Relaxed structures: Bi2WO6

One point defect at a time was put into Bi2WO6: Bi-on-W antisite; Bi vacancy; H interstitial. The perfect cell has 36 atoms. Its lattice was held, and the atoms relaxed.

A neutral Bi-on-W antisite in Bi2WO6 (P42/mnm), 36-atom cell, relaxed in r2SCAN:
{"group": "Immm", "cell": {"a": 7.123, "b": 7.123, "c": 20.688}, "sites": [["Bi", "2a", 0, 0, 0], ["Bi", "4i", 0, 0, 0.1703], ["Bi", "4i", 0, 0, 0.333], ["Bi", "4j", 0, 0.5, 0.0818], ["Bi", "4j", 0, 0.5, 0.4157], ["O", "4g", 0, 0.2994, 0], ["O", "4h", 0, 0.2757, 0.5], ["O", "8l", 0, 0.3168, 0.1843], ["O", "8l", 0, 0.3205, 0.322], ["O", "8m", 0.1806, 0, 0.4314], ["O", "8m", 0.1872, 0, 0.0781], ["O", "8m", 0.2283, 0, 0.2517], ["W", "2c", 0, 0, 0.5], ["W", "4j", 0, 0.5, 0.2497]]}

A neutral Bi-on-W antisite in Bi2WO6 (P42/mnm), 36-atom cell, relaxed in PBEsol:
{"group": "Immm", "cell": {"a": 7.133, "b": 7.133, "c": 20.534}, "sites": [["Bi", "2a", 0, 0, 0], ["Bi", "4i", 0, 0, 0.1702], ["Bi", "4i", 0, 0, 0.3335], ["Bi", "4j", 0, 0.5, 0.0828], ["Bi", "4j", 0, 0.5, 0.4157], ["O", "4g", 0, 0.2976, 0], ["O", "4h", 0, 0.2743, 0.5], ["O", "8l", 0, 0.3173, 0.1816], ["O", "8l", 0, 0.3199, 0.3208], ["O", "8m", 0.1808, 0, 0.4306], ["O", "8m", 0.1871, 0, 0.0797], ["O", "8m", 0.2295, 0, 0.2528], ["W", "2c", 0, 0, 0.5], ["W", "4j", 0, 0.5, 0.2495]]}

A neutral Bi-on-W antisite in Bi2WO6 (P42/mnm), 36-atom cell, relaxed in r2SCAN+D3(BJ):
{"group": "Immm", "cell": {"a": 7.101, "b": 7.101, "c": 20.662}, "sites": [["Bi", "2a", 0, 0, 0], ["Bi", "4i", 0, 0, 0.1703], ["Bi", "4i", 0, 0, 0.3331], ["Bi", "4j", 0, 0.5, 0.082], ["Bi", "4j", 0, 0.5, 0.4157], ["O", "4g", 0, 0.2993, 0], ["O", "4h", 0, 0.2762, 0.5], ["O", "8l", 0, 0.3168, 0.184], ["O", "8l", 0, 0.3202, 0.322], ["O", "8m", 0.1809, 0, 0.4313], ["O", "8m", 0.1874, 0, 0.0781], ["O", "8m", 0.228, 0, 0.2518], ["W", "2c", 0, 0, 0.5], ["W", "4j", 0, 0.5, 0.2497]]}

A neutral Bi vacancy in Bi2WO6 (P42/mnm), 36-atom cell, relaxed in r2SCAN:
35
Lattice="-5.0368 5.0368 0 5.0368 5.0368 0 0 -5.0368 -10.344" pbc="T T T"
O -1.36 -1.36 -10.253
O 1.36 1.36 -10.253
O 4.056 0.98 -9.293
O 0.98 4.056 -9.293
O 0.924 -0.924 -8.918
O -0.924 0.924 -8.918
Bi 2.518 2.518 -8.755
Bi -2.518 2.518 -8.736
Bi 0 0 -6.854
O 1.592 1.592 -6.484
O 3.444 3.444 -6.484
O -3.449 1.588 -6.441
O -1.588 3.449 -6.441
W -2.518 2.518 -5.272
W 2.518 2.518 -5.214
O 1.079 -1.079 -5.097
O -1.079 1.079 -5.097
O 1.248 3.788 -4.826
O -1.248 6.285 -4.826
O 1.475 1.475 -3.557
O -1.596 3.441 -3.604
O 3.561 3.561 -3.557
O 1.596 6.632 -3.604
Bi 0 0 -3.472
Bi 0 5.037 -3.547
Bi -2.518 2.518 -1.832
Bi 2.518 2.518 -1.776
O -0.879 0.879 -1.733
O -4.157 4.157 -1.733
O 0.889 4.148 -1.464
O -0.889 5.926 -1.464
W 0 0 -0.063
O 1.405 1.405 -0.052
O 3.632 3.632 -0.052
W 0 5.037 -0.009

A neutral Bi vacancy in Bi2WO6 (P42/mnm), 36-atom cell, relaxed in PBEsol:
35
Lattice="-5.0439 5.0439 0 5.0439 5.0439 0 0 -5.0439 -10.2668" pbc="T T T"
O -1.359 -1.359 -10.18
O 1.359 1.359 -10.18
O 4.059 0.985 -9.198
O 0.985 4.059 -9.198
O 0.922 -0.922 -8.816
O -0.922 0.922 -8.816
Bi 2.522 2.522 -8.65
Bi -2.522 2.522 -8.617
Bi 0 0 -6.834
O 1.598 1.598 -6.467
O 3.446 3.446 -6.467
O -3.45 1.594 -6.431
O -1.594 3.45 -6.431
W -2.522 2.522 -5.234
W 2.522 2.522 -5.17
O 1.093 -1.093 -5.073
O -1.093 1.093 -5.073
O 1.243 3.801 -4.822
O -1.243 6.287 -4.822
O -1.601 3.442 -3.586
O 1.601 6.645 -3.586
Bi 0 0 -3.455
O 1.496 1.496 -3.537
O 3.548 3.548 -3.537
Bi 0 5.044 -3.538
Bi -2.522 2.522 -1.795
O -0.884 0.884 -1.707
Bi 2.522 2.522 -1.744
O -4.16 4.16 -1.707
O 0.893 4.151 -1.447
O -0.893 5.937 -1.447
W 0 0 -0.049
O 1.402 1.402 -0.043
O 3.642 3.642 -0.043
W 0 5.044 -0.015

A neutral Bi vacancy in Bi2WO6 (P42/mnm), 36-atom cell, relaxed in r2SCAN+D3(BJ):
35
Lattice="-5.0209 5.0209 0 5.0209 5.0209 0 0 -5.0209 -10.3311" pbc="T T T"
O -1.358 -1.358 -10.241
O 1.358 1.358 -10.241
O 4.044 0.977 -9.269
O 0.977 4.044 -9.269
O 0.922 -0.922 -8.909
O -0.922 0.922 -8.909
Bi -2.51 2.51 -8.718
Bi 2.51 2.51 -8.731
Bi 0 0 -6.849
O 1.587 1.587 -6.483
O 3.434 3.434 -6.483
O -3.443 1.578 -6.429
O -1.578 3.443 -6.429
W -2.51 2.51 -5.262
W 2.51 2.51 -5.209
O 1.072 -1.072 -5.089
O -1.072 1.072 -5.089
O 1.239 3.782 -4.834
O -1.239 6.26 -4.834
O 1.474 1.474 -3.559
O -1.591 3.43 -3.598
O 3.547 3.547 -3.559
Bi 0 5.021 -3.551
O 1.591 6.612 -3.598
Bi 0 0 -3.467
Bi -2.51 2.51 -1.821
Bi 2.51 2.51 -1.773
O -0.877 0.877 -1.729
O -4.143 4.143 -1.729
O 0.888 4.133 -1.468
O -0.888 5.908 -1.468
W 0 0 -0.056
O 1.401 1.401 -0.049
O 3.62 3.62 -0.049
W 0 5.021 -0.014

A neutral H interstitial in Bi2WO6 (P42/mnm), 36-atom cell, spin-polarized, relaxed in r2SCAN:
{"group": "I-4", "cell": {"a": 7.123, "c": 20.688}, "sites": [["Bi", "8g", 0.2007, 0.7356, 0.4547], ["Bi", "8g", 0.2402, 0.7563, 0.7913], ["H", "2a", 0, 0, 0], ["O", "8g", 0.0172, 0.7612, 0.8868], ["O", "8g", 0.0362, 0.7518, 0.3635], ["O", "8g", 0.0518, 0.7751, 0.5579], ["O", "8g", 0.0518, 0.7327, 0.6883], ["O", "8g", 0.0877, 0.7606, 0.1972], ["O", "8g", 0.0909, 0.7002, 0.0568], ["W", "8g", 0.2378, 0.2591, 0.876]]}

A neutral H interstitial in Bi2WO6 (P42/mnm), 36-atom cell, spin-polarized, relaxed in PBEsol:
{"group": "I-4", "cell": {"a": 7.133, "c": 20.534}, "sites": [["Bi", "8g", 0.2319, 0.7442, 0.4571], ["Bi", "8g", 0.2452, 0.2464, 0.2076], ["H", "2a", 0, 0, 0], ["O", "8g", 0.0153, 0.7565, 0.8801], ["O", "8g", 0.033, 0.7521, 0.3702], ["O", "8g", 0.0597, 0.7484, 0.6916], ["O", "8g", 0.0629, 0.7637, 0.5558], ["O", "8g", 0.0762, 0.7202, 0.0569], ["O", "8g", 0.0785, 0.7492, 0.197], ["W", "8g", 0.2453, 0.7476, 0.6251]]}

A neutral H interstitial in Bi2WO6 (P42/mnm), 36-atom cell, spin-polarized, relaxed in r2SCAN+D3(BJ):
{"group": "I-4", "cell": {"a": 7.101, "c": 20.662}, "sites": [["Bi", "8g", 0.1956, 0.7335, 0.4546], ["Bi", "8g", 0.2372, 0.7577, 0.7911], ["H", "2a", 0, 0, 0], ["O", "8g", 0.0178, 0.7632, 0.888], ["O", "8g", 0.0357, 0.7516, 0.3622], ["O", "8g", 0.0495, 0.7766, 0.5583], ["O", "8g", 0.0504, 0.7287, 0.688], ["O", "8g", 0.0891, 0.7628, 0.1974], ["O", "8g", 0.094, 0.6963, 0.0562], ["W", "8g", 0.2371, 0.2601, 0.8761]]}
